Relaxed structures: YWN3

In YWN3, every Y atom was replaced by Al, Sc or In. Each began in the structure of YWN3, and the atoms and the lattice relaxed within its symmetry.

YWN3 (Pmc21), relaxed in PBEsol (VASP):
{"group": "Pmc2_1", "cell": {"a": 3.593, "b": 5.896, "c": 5.98}, "sites": [["N", "2a", 0, 0.2286, 0.3725], ["N", "2b", 0.5, 0.0983, 0.7031], ["N", "2b", 0.5, 0.4149, 0.0987], ["W", "2b", 0.5, 0.3071, 0.4669], ["Y", "2a", 0, 0.1547, 0.9969]]}

AlWN3 (Pmc21), relaxed in r2SCAN (VASP):
{"group": "Pmc2_1", "cell": {"a": 3.097, "b": 7.298, "c": 5.547}, "sites": [["Al", "2a", 0, 0.3002, 0.9848], ["N", "2a", 0, 0.2083, 0.3151], ["N", "2b", 0.5, 0.1934, 0.7906], ["N", "2b", 0.5, 0.4646, 0.0632], ["W", "2b", 0.5, 0.2882, 0.4843]]}

ScWN3 (Pmc21), unstable to distortion according to a learned potential, relaxed in r2SCAN (VASP):
{"group": "Pmc2_1", "cell": {"a": 3.483, "b": 5.827, "c": 5.9}, "sites": [["N", "2a", 0, 0.2092, 0.3645], ["N", "2b", 0.5, 0.1127, 0.7159], ["N", "2b", 0.5, 0.4037, 0.0854], ["Sc", "2a", 0, 0.1472, 0.0046], ["W", "2b", 0.5, 0.3071, 0.4677]]}

InWN3 (Pmc21), held on the lattice of YWN3, relaxed in PBEsol (VASP):
{"group": "Pmc2_1", "cell": {"a": 3.593, "b": 5.896, "c": 5.98}, "sites": [["In", "2a", 0, 0.2182, 0.9767], ["N", "2a", 0, 0.2046, 0.3623], ["N", "2b", 0.5, 0.1177, 0.7456], ["N", "2b", 0.5, 0.4374, 0.0812], ["W", "2b", 0.5, 0.2672, 0.4724]]}

InWN3 (Pmc21), held on the lattice of YWN3, relaxed in r2SCAN (VASP):
{"group": "Pmc2_1", "cell": {"a": 3.584, "b": 5.968, "c": 6.076}, "sites": [["In", "2a", 0, 0.2105, 0.9797], ["N", "2a", 0, 0.2031, 0.365], ["N", "2b", 0.5, 0.1273, 0.7406], ["N", "2b", 0.5, 0.4331, 0.0774], ["W", "2b", 0.5, 0.2753, 0.4755]]}
